Relaxed structures: CoAg

In CoAg, one Ag atom in 18 (site 1 of 2) was replaced by Cu or Pb. All runs used one cell of 36 atoms, in which the atoms and the lattice relaxed.

CoAg (P3m1), spin-polarized, relaxed in r2SCAN:
{"group": "P3m1", "cell": {"a": 2.713, "c": 8.881}, "sites": [["Ag", "1a", 0, 0, 0.9831], ["Ag", "1c", "2/3", "1/3", 0.266], ["Co", "1a", 0, 0, 0.525], ["Co", "1b", "1/3", "2/3", 0.7259]]}

Cu substituting for Ag (site 1 of 2) in CoAg (P3m1), 1 in 18, spin-polarized, relaxed in r2SCAN:
{"group": "R3m", "cell": {"a": 8.122, "c": 26.535}, "sites": [["Ag", "3a", 0, 0, 0.342], ["Ag", "3a", 0, 0, 0.6696], ["Ag", "9b", 0.1104, 0.2209, 0.9142], ["Ag", "9b", 0.1109, 0.5554, 0.2426], ["Ag", "9b", 0.1111, 0.5555, 0.9115], ["Ag", "18c", 0.0038, 0.337, 0.6721], ["Co", "3a", 0, 0, 0.1587], ["Co", "3a", 0, 0, 0.4895], ["Co", "3a", 0, 0, 0.8269], ["Co", "9b", 0.2151, 0.1076, 0.0895], ["Co", "9b", 0.2172, 0.4344, 0.093], ["Co", "9b", 0.2173, 0.1086, 0.7569], ["Co", "18c", 0.0045, 0.3453, 0.4915], ["Cu", "3a", 0, 0, 0.0092]]}

Cu substituting for Ag (site 1 of 2) in CoAg (P3m1), 1 in 18, spin-polarized, relaxed in PBEsol:
{"group": "R3m", "cell": {"a": 8.026, "c": 26.213}, "sites": [["Ag", "3a", 0, 0, 0.3285], ["Ag", "3a", 0, 0, 0.6611], ["Ag", "9b", 0.2211, 0.1105, 0.0871], ["Ag", "9b", 0.2221, 0.4443, 0.0892], ["Ag", "9b", 0.2222, 0.4443, 0.4218], ["Ag", "18c", 0.0001, 0.3294, 0.9945], ["Co", "3a", 0, 0, 0.1742], ["Co", "3a", 0, 0, 0.508], ["Co", "3a", 0, 0, 0.8411], ["Co", "9b", 0.109, 0.218, 0.9102], ["Co", "9b", 0.1107, 0.5553, 0.2425], ["Co", "9b", 0.1109, 0.2217, 0.2429], ["Co", "18c", 0.0022, 0.3335, 0.8413], ["Cu", "3a", 0, 0, 0.991]]}

Pb substituting for Ag (site 1 of 2) in CoAg (P3m1), 1 in 18, spin-polarized, relaxed in r2SCAN:
{"group": "R3m", "cell": {"a": 8.349, "c": 26.376}, "sites": [["Ag", "3a", 0, 0, 0.3355], ["Ag", "3a", 0, 0, 0.6853], ["Ag", "9b", 0.1102, 0.2203, 0.2431], ["Ag", "9b", 0.1103, 0.2205, 0.5816], ["Ag", "9b", 0.1104, 0.2209, 0.9039], ["Ag", "18c", 0.0007, 0.334, 0.0026], ["Co", "3a", 0, 0, 0.1481], ["Co", "3a", 0, 0, 0.4943], ["Co", "3a", 0, 0, 0.8082], ["Co", "9b", 0.1854, 0.3708, 0.7647], ["Co", "9b", 0.1983, 0.3967, 0.4234], ["Co", "9b", 0.2082, 0.1041, 0.4228], ["Co", "18c", 0.0293, 0.3585, 0.1602], ["Pb", "3a", 0, 0, 0.0329]]}

Pb substituting for Ag (site 1 of 2) in CoAg (P3m1), 1 in 18, spin-polarized, relaxed in PBEsol:
{"group": "R3m", "cell": {"a": 8.23, "c": 26.083}, "sites": [["Ag", "3a", 0, 0, 0.3353], ["Ag", "3a", 0, 0, 0.688], ["Ag", "9b", 0.1099, 0.2197, 0.2429], ["Ag", "9b", 0.1102, 0.2204, 0.5812], ["Ag", "9b", 0.1103, 0.2207, 0.904], ["Ag", "18c", 0.0002, 0.3327, 0.0021], ["Co", "3a", 0, 0, 0.1486], ["Co", "3a", 0, 0, 0.4932], ["Co", "3a", 0, 0, 0.8084], ["Co", "9b", 0.1814, 0.3628, 0.7633], ["Co", "9b", 0.1956, 0.3912, 0.4233], ["Co", "9b", 0.2086, 0.1043, 0.4219], ["Co", "18c", 0.0301, 0.3576, 0.1609], ["Pb", "3a", 0, 0, 0.0385]]}
